Relaxed structures: Sn4GeSiC2

Hydrostatic pressure was applied to Sn4GeSiC2. The atoms and the lattice relaxed at each pressure.

Sn4GeSiC2 (Pm), at 2 GPa, relaxed in r2SCAN (VASP):
{"group": "Pm", "cell": {"a": 6.408, "b": 3.874, "c": 7.01, "beta": 90.45}, "sites": [["C", "1b", 0.4514, 0.5, 0.9045], ["C", "1b", 0.5348, 0.5, 0.0982], ["Ge", "1b", 0.141, 0.5, 0.8617], ["Si", "1a", 0.0375, 0, 0.3203], ["Sn", "1a", 0.4435, 0, 0.2809], ["Sn", "1a", 0.5364, 0, 0.7186], ["Sn", "1a", 0.976, 0, 0.6731], ["Sn", "1b", 0.8794, 0.5, 0.1427]]}

Sn4GeSiC2 (Pm), at 2 GPa, relaxed in PBEsol (VASP):
{"group": "Pm", "cell": {"a": 6.39, "b": 3.826, "c": 6.998, "beta": 90.38}, "sites": [["C", "1b", 0.4516, 0.5, 0.9056], ["C", "1b", 0.5349, 0.5, 0.0982], ["Ge", "1b", 0.1429, 0.5, 0.8638], ["Si", "1a", 0.0409, 0, 0.3199], ["Sn", "1a", 0.4477, 0, 0.2808], ["Sn", "1a", 0.5317, 0, 0.718], ["Sn", "1a", 0.9729, 0, 0.6722], ["Sn", "1b", 0.8773, 0.5, 0.1415]]}

Sn4GeSiC2 (Pm), at 4 GPa, relaxed in r2SCAN (VASP):
{"group": "Pm", "cell": {"a": 6.381, "b": 3.827, "c": 6.928, "beta": 90.19}, "sites": [["C", "1b", 0.4522, 0.5, 0.9023], ["C", "1b", 0.5346, 0.5, 0.1001], ["Ge", "1b", 0.142, 0.5, 0.862], ["Si", "1a", 0.0389, 0, 0.3204], ["Sn", "1a", 0.4431, 0, 0.2816], ["Sn", "1a", 0.5368, 0, 0.7173], ["Sn", "1a", 0.9743, 0, 0.6738], ["Sn", "1b", 0.8783, 0.5, 0.1427]]}

Sn4GeSiC2 (Pm), at 4 GPa, relaxed in PBEsol (VASP):
{"group": "Pm", "cell": {"a": 6.364, "b": 3.776, "c": 6.92, "beta": 90.19}, "sites": [["C", "1b", 0.4522, 0.5, 0.9036], ["C", "1b", 0.5347, 0.5, 0.0997], ["Ge", "1b", 0.1438, 0.5, 0.8644], ["Si", "1a", 0.0429, 0, 0.32], ["Sn", "1a", 0.4475, 0, 0.2818], ["Sn", "1a", 0.5319, 0, 0.7165], ["Sn", "1a", 0.9708, 0, 0.6725], ["Sn", "1b", 0.8762, 0.5, 0.1414]]}

Sn4GeSiC2 (Pm), at 8 GPa, relaxed in r2SCAN (VASP):
{"group": "Pm", "cell": {"a": 6.34, "b": 3.749, "c": 6.786, "beta": 90.23}, "sites": [["C", "1b", 0.4533, 0.5, 0.1012], ["C", "1b", 0.5342, 0.5, 0.8967], ["Ge", "1b", 0.1439, 0.5, 0.1377], ["Si", "1a", 0.0413, 0, 0.6799], ["Sn", "1a", 0.4421, 0, 0.7168], ["Sn", "1a", 0.5376, 0, 0.2851], ["Sn", "1a", 0.9713, 0, 0.3251], ["Sn", "1b", 0.8761, 0.5, 0.8575]]}

Sn4GeSiC2 (Pm), at 8 GPa, relaxed in PBEsol (VASP):
{"group": "Pm", "cell": {"a": 6.338, "b": 3.682, "c": 6.78, "beta": 90.08}, "sites": [["C", "1b", 0.4531, 0.5, 0.0999], ["C", "1b", 0.5347, 0.5, 0.8978], ["Ge", "1b", 0.1458, 0.5, 0.1336], ["Si", "1a", 0.0471, 0, 0.6797], ["Sn", "1a", 0.4467, 0, 0.716], ["Sn", "1a", 0.5326, 0, 0.2871], ["Sn", "1a", 0.9663, 0, 0.3269], ["Sn", "1b", 0.8737, 0.5, 0.8589]]}
